Relaxed structures: Ti2NbSn

In Ti2NbSn, one Ti atom in 16 was replaced by Mo, Hf or Ta. All runs used one cell of 32 atoms, in which the atoms and the lattice relaxed.

Ti2NbSn (P4/mmm), relaxed in HSE06:
{"group": "P4/mmm", "cell": {"a": 4.415, "c": 3.628}, "sites": [["Nb", "1a", 0, 0, 0], ["Sn", "1c", 0.5, 0.5, 0], ["Ti", "2e", 0, 0.5, 0.5]]}

Mo substituting for Ti in Ti2NbSn (P4/mmm), 1 in 16, relaxed in r2SCAN:
{"group": "Immm", "cell": {"a": 8.848, "b": 8.879, "c": 14.507}, "sites": [["Mo", "2b", 0, 0.5, 0.5], ["Nb", "8m", 0.2489, 0.5, 0.3767], ["Nb", "8m", 0.2497, 0.5, 0.1253], ["Sn", "8l", 0, 0.2494, 0.1252], ["Sn", "8l", 0, 0.25, 0.3755], ["Ti", "2a", 0, 0, 0], ["Ti", "2c", 0, 0, 0.5], ["Ti", "2d", 0, 0.5, 0], ["Ti", "4i", 0, 0, 0.252], ["Ti", "4j", 0, 0.5, 0.2514], ["Ti", "8k", 0.25, 0.25, 0.25], ["Ti", "8n", 0.2495, 0.2504, 0.5]]}

Mo substituting for Ti in Ti2NbSn (P4/mmm), 1 in 16, relaxed in PBEsol:
{"group": "Immm", "cell": {"a": 8.791, "b": 8.809, "c": 14.316}, "sites": [["Mo", "2a", 0, 0, 0], ["Nb", "8m", 0.249, 0, 0.1234], ["Nb", "8m", 0.2498, 0, 0.3747], ["Sn", "8l", 0, 0.2501, 0.1245], ["Sn", "8l", 0, 0.2505, 0.3748], ["Ti", "2b", 0, 0.5, 0.5], ["Ti", "2c", 0, 0, 0.5], ["Ti", "2d", 0, 0.5, 0], ["Ti", "4i", 0, 0, 0.2487], ["Ti", "4j", 0, 0.5, 0.2483], ["Ti", "8k", 0.25, 0.25, 0.25], ["Ti", "8n", 0.2496, 0.2497, 0]]}

Mo substituting for Ti in Ti2NbSn (P4/mmm), 1 in 16, relaxed in HSE06:
{"group": "Immm", "cell": {"a": 8.804, "b": 8.856, "c": 14.473}, "sites": [["Mo", "2a", 0, 0, 0], ["Nb", "8m", 0.249, 0, 0.1232], ["Nb", "8m", 0.2497, 0, 0.3746], ["Sn", "8l", 0, 0.2497, 0.1243], ["Sn", "8l", 0, 0.2507, 0.3747], ["Ti", "2b", 0, 0.5, 0.5], ["Ti", "2c", 0, 0, 0.5], ["Ti", "2d", 0, 0.5, 0], ["Ti", "4i", 0, 0, 0.2484], ["Ti", "4j", 0, 0.5, 0.2474], ["Ti", "8k", 0.25, 0.25, 0.25], ["Ti", "8n", 0.2498, 0.2496, 0]]}

Hf substituting for Ti in Ti2NbSn (P4/mmm), 1 in 16, relaxed in r2SCAN:
{"group": "Immm", "cell": {"a": 8.875, "b": 8.906, "c": 14.592}, "sites": [["Hf", "2b", 0, 0.5, 0.5], ["Nb", "8m", 0.2473, 0, 0.1266], ["Nb", "8m", 0.2493, 0.5, 0.1252], ["Sn", "8l", 0, 0.2456, 0.373], ["Sn", "8l", 0, 0.2511, 0.1248], ["Ti", "2a", 0, 0, 0], ["Ti", "2c", 0, 0, 0.5], ["Ti", "2d", 0, 0.5, 0], ["Ti", "4i", 0, 0, 0.2487], ["Ti", "4j", 0, 0.5, 0.251], ["Ti", "8k", 0.25, 0.25, 0.25], ["Ti", "8n", 0.2497, 0.2484, 0.5]]}

Hf substituting for Ti in Ti2NbSn (P4/mmm), 1 in 16, relaxed in PBEsol:
{"group": "Immm", "cell": {"a": 8.811, "b": 8.836, "c": 14.403}, "sites": [["Hf", "2b", 0, 0.5, 0.5], ["Nb", "8m", 0.2474, 0, 0.1267], ["Nb", "8m", 0.2493, 0.5, 0.1252], ["Sn", "8l", 0, 0.2453, 0.3728], ["Sn", "8l", 0, 0.251, 0.1247], ["Ti", "2a", 0, 0, 0], ["Ti", "2c", 0, 0, 0.5], ["Ti", "2d", 0, 0.5, 0], ["Ti", "4i", 0, 0, 0.2486], ["Ti", "4j", 0, 0.5, 0.2509], ["Ti", "8k", 0.25, 0.25, 0.25], ["Ti", "8n", 0.2494, 0.2484, 0.5]]}

Hf substituting for Ti in Ti2NbSn (P4/mmm), 1 in 16, relaxed in HSE06:
{"group": "Immm", "cell": {"a": 8.842, "b": 8.875, "c": 14.567}, "sites": [["Hf", "2a", 0, 0, 0], ["Nb", "8m", 0.2468, 0.5, 0.3731], ["Nb", "8m", 0.2493, 0, 0.3749], ["Sn", "8l", 0, 0.2487, 0.3751], ["Sn", "8l", 0, 0.2547, 0.127], ["Ti", "2b", 0, 0.5, 0.5], ["Ti", "2c", 0, 0, 0.5], ["Ti", "2d", 0, 0.5, 0], ["Ti", "4i", 0, 0, 0.2489], ["Ti", "4j", 0, 0.5, 0.2516], ["Ti", "8k", 0.25, 0.25, 0.25], ["Ti", "8n", 0.25, 0.2522, 0]]}

Ta substituting for Ti in Ti2NbSn (P4/mmm), 1 in 16, relaxed in r2SCAN:
{"group": "Immm", "cell": {"a": 8.853, "b": 8.894, "c": 14.551}, "sites": [["Nb", "8m", 0.2497, 0.5, 0.1253], ["Nb", "8m", 0.2498, 0, 0.1247], ["Sn", "8l", 0, 0.2478, 0.374], ["Sn", "8l", 0, 0.2504, 0.1248], ["Ta", "2b", 0, 0.5, 0.5], ["Ti", "2a", 0, 0, 0], ["Ti", "2c", 0, 0, 0.5], ["Ti", "2d", 0, 0.5, 0], ["Ti", "4i", 0, 0, 0.2503], ["Ti", "4j", 0, 0.5, 0.2513], ["Ti", "8k", 0.25, 0.25, 0.25], ["Ti", "8n", 0.2487, 0.2501, 0.5]]}

Ta substituting for Ti in Ti2NbSn (P4/mmm), 1 in 16, relaxed in PBEsol:
{"group": "Immm", "cell": {"a": 8.787, "b": 8.825, "c": 14.373}, "sites": [["Nb", "8m", 0.2497, 0, 0.3748], ["Nb", "8m", 0.2497, 0.5, 0.3751], ["Sn", "8l", 0, 0.2496, 0.3752], ["Sn", "8l", 0, 0.2525, 0.1261], ["Ta", "2a", 0, 0, 0], ["Ti", "2b", 0, 0.5, 0.5], ["Ti", "2c", 0, 0, 0.5], ["Ti", "2d", 0, 0.5, 0], ["Ti", "4i", 0, 0, 0.2488], ["Ti", "4j", 0, 0.5, 0.25], ["Ti", "8k", 0.25, 0.25, 0.25], ["Ti", "8n", 0.2486, 0.25, 0]]}

Ta substituting for Ti in Ti2NbSn (P4/mmm), 1 in 16, relaxed in HSE06:
{"group": "Immm", "cell": {"a": 8.813, "b": 8.874, "c": 14.513}, "sites": [["Nb", "8m", 0.2492, 0.5, 0.3751], ["Nb", "8m", 0.2497, 0, 0.3747], ["Sn", "8l", 0, 0.2495, 0.375], ["Sn", "8l", 0, 0.2521, 0.1259], ["Ta", "2a", 0, 0, 0], ["Ti", "2b", 0, 0.5, 0.5], ["Ti", "2c", 0, 0, 0.5], ["Ti", "2d", 0, 0.5, 0], ["Ti", "4i", 0, 0, 0.2485], ["Ti", "4j", 0, 0.5, 0.2494], ["Ti", "8k", 0.25, 0.25, 0.25], ["Ti", "8n", 0.2489, 0.2499, 0]]}
